Crystal record: CaPbSnHfO6 (Pmm2)

This crystal was derived from Pb2ZrTiO6 (P4/mmm; itself made from PbZrO3 by substitution) by replacing Zr by Sn, then replacing Ti by Hf, then relaxing it anew from a structure of space group P4mm, then replacing 50% of the Pb by Ca in an ordered pattern.

GPAW relaxed the cell in PBEsol, with GPAW's PBE PAW data sets, plane waves to 800 eV, Gaussian smearing of 0.02 eV. That geometry also served for the hybrid B3LYP (VASP). A copy was also relaxed with the machine-learned potential MACE-MPA-0.

Computing times, on virtual CPUs of a shared server
Method | k-points | One run
PBEsol (GPAW) | 4×4×6 | 4.8 min on 2 CPUs
r2SCAN (VASP) | 4×4×6 | not given
B3LYP (VASP) | 2×2×3 | not given
MACE-MPA-0 | n/a | under 1 s on 1 CPU
One run is the wall time to compute the 10-atom cell from scratch, at fixed geometry with those k-points, plus any analysis of its bands, orbitals and charges, which differs between methods.

A machine-learned potential finds that this structure, once disturbed, distorts and gains at least 58 meV per atom. Spin-orbit coupling is left out of the properties listed below, though the crystal holds Pb.

Property | Method and value
Band gap (eV) | PBEsol gives 3.30, B3LYP gives 5.14
Formation energy (eV/atom) | PBEsol gives −2.383, MACE-MPA-0 gives −2.492
Volume per atom (Å³) | PBEsol gives 13.70, MACE-MPA-0 gives 14.13
Harmonic-mean electron mass (m_e) | PBEsol gives 0.629

In PBEsol the gap is direct; the valence edge is mainly O p and Pb s.

At 0 K, MACE-MPA-0 finds it unstable, with imaginary vibration at the zone centre (down to 63i cm⁻¹).

data_CaPbSnHfO6
_symmetry_space_group_name_H-M 'Pmm2'
_symmetry_Int_Tables_number 25
_cell_length_a 5.735
_cell_length_b 5.746
_cell_length_c 4.157
_cell_angle_alpha 90
_cell_angle_beta 90
_cell_angle_gamma 90
loop_
_atom_site_label
_atom_site_fract_x
_atom_site_fract_y
_atom_site_fract_z
O1 0.2468 0.2556 0.3689
O2 0 0 0.9105
O3 0.5 0.5 0.9043
Hf1 0 0 0.432
Sn1 0.5 0.5 0.42
Ca1 0 0.5 0.0261
Pb1 0.5 0 0.9923